Relaxed structures: CdZn2S3

Biaxial strain was applied to CdZn2S3 in the (001) plane. Positive strain is tensile. Indices refer to the conventional cell of the ordered crystal (I-4m2). The atoms and the rest of the lattice relaxed, so that the only stress is the imposed one.

CdZn2S3 (I-4m2), relaxed in LDA (CP2K):
{"group": "I-4m2", "cell": {"a": 3.845, "c": 16.609}, "sites": [["Cd", "2a", 0, 0, 0], ["S", "2d", 0, 0.5, 0.75], ["S", "4f", 0, 0.5, 0.0955], ["Zn", "4e", 0, 0, 0.3275]]}

CdZn2S3 (I-4m2), +0.75% biaxial strain in the (001) plane, relaxed in r2SCAN (VASP):
{"group": "I-4m2", "cell": {"a": 3.931, "c": 16.683}, "sites": [["Cd", "2a", 0, 0, 0], ["S", "2d", 0, 0.5, 0.75], ["S", "4f", 0, 0.5, 0.0952], ["Zn", "4e", 0, 0, 0.3277]]}

CdZn2S3 (I-4m2), +0.75% biaxial strain in the (001) plane, relaxed in PBEsol (GPAW):
{"group": "I-4m2", "cell": {"a": 3.905, "c": 16.528}, "sites": [["Cd", "2a", 0, 0, 0], ["S", "2d", 0, 0.5, 0.75], ["S", "4f", 0, 0.5, 0.0946], ["Zn", "4e", 0, 0, 0.328]]}

CdZn2S3 (I-4m2), +0.75% biaxial strain in the (001) plane, relaxed in LDA (CP2K):
{"group": "I-4m2", "cell": {"a": 3.873, "c": 16.451}, "sites": [["Cd", "2a", 0, 0, 0], ["S", "2d", 0, 0.5, 0.75], ["S", "4f", 0, 0.5, 0.0956], ["Zn", "4e", 0, 0, 0.3275]]}

CdZn2S3 (I-4m2), +1.5% biaxial strain in the (001) plane, relaxed in LDA (CP2K):
{"group": "I-4m2", "cell": {"a": 3.902, "c": 16.291}, "sites": [["Cd", "2a", 0, 0, 0], ["S", "2d", 0, 0.5, 0.75], ["S", "4f", 0, 0.5, 0.0957], ["Zn", "4e", 0, 0, 0.3274]]}

CdZn2S3 (I-4m2), +2.25% biaxial strain in the (001) plane, relaxed in r2SCAN (VASP):
{"group": "I-4m2", "cell": {"a": 3.99, "c": 16.353}, "sites": [["Cd", "2a", 0, 0, 0], ["S", "2d", 0, 0.5, 0.75], ["S", "4f", 0, 0.5, 0.0955], ["Zn", "4e", 0, 0, 0.3274]]}

CdZn2S3 (I-4m2), +2.25% biaxial strain in the (001) plane, relaxed in PBEsol (GPAW):
{"group": "I-4m2", "cell": {"a": 3.963, "c": 16.2}, "sites": [["Cd", "2a", 0, 0, 0], ["S", "2d", 0, 0.5, 0.75], ["S", "4f", 0, 0.5, 0.0948], ["Zn", "4e", 0, 0, 0.3279]]}

CdZn2S3 (I-4m2), +2.25% biaxial strain in the (001) plane, relaxed in LDA (CP2K):
{"group": "I-4m2", "cell": {"a": 3.931, "c": 16.128}, "sites": [["Cd", "2a", 0, 0, 0], ["S", "2d", 0, 0.5, 0.75], ["S", "4f", 0, 0.5, 0.0958], ["Zn", "4e", 0, 0, 0.3273]]}

CdZn2S3 (I-4m2), +2.25% biaxial strain in the (001) plane, other dimensions held, relaxed in r2SCAN (VASP):
{"group": "I-4m2", "cell": {"a": 3.99, "c": 16.844}, "sites": [["Cd", "2a", 0, 0, 0], ["S", "2d", 0, 0.5, 0.75], ["S", "4f", 0, 0.5, 0.0951], ["Zn", "4e", 0, 0, 0.3277]]}

CdZn2S3 (I-4m2), +2.25% biaxial strain in the (001) plane, other dimensions held, relaxed in PBEsol (GPAW):
{"group": "I-4m2", "cell": {"a": 3.963, "c": 16.688}, "sites": [["Cd", "2a", 0, 0, 0], ["S", "2d", 0, 0.5, 0.75], ["S", "4f", 0, 0.5, 0.0944], ["Zn", "4e", 0, 0, 0.328]]}

CdZn2S3 (I-4m2), +2.25% biaxial strain in the (001) plane, other dimensions held, relaxed in LDA (CP2K):
{"group": "I-4m2", "cell": {"a": 3.931, "c": 16.609}, "sites": [["Cd", "2a", 0, 0, 0], ["S", "2d", 0, 0.5, 0.75], ["S", "4f", 0, 0.5, 0.0955], ["Zn", "4e", 0, 0, 0.3275]]}
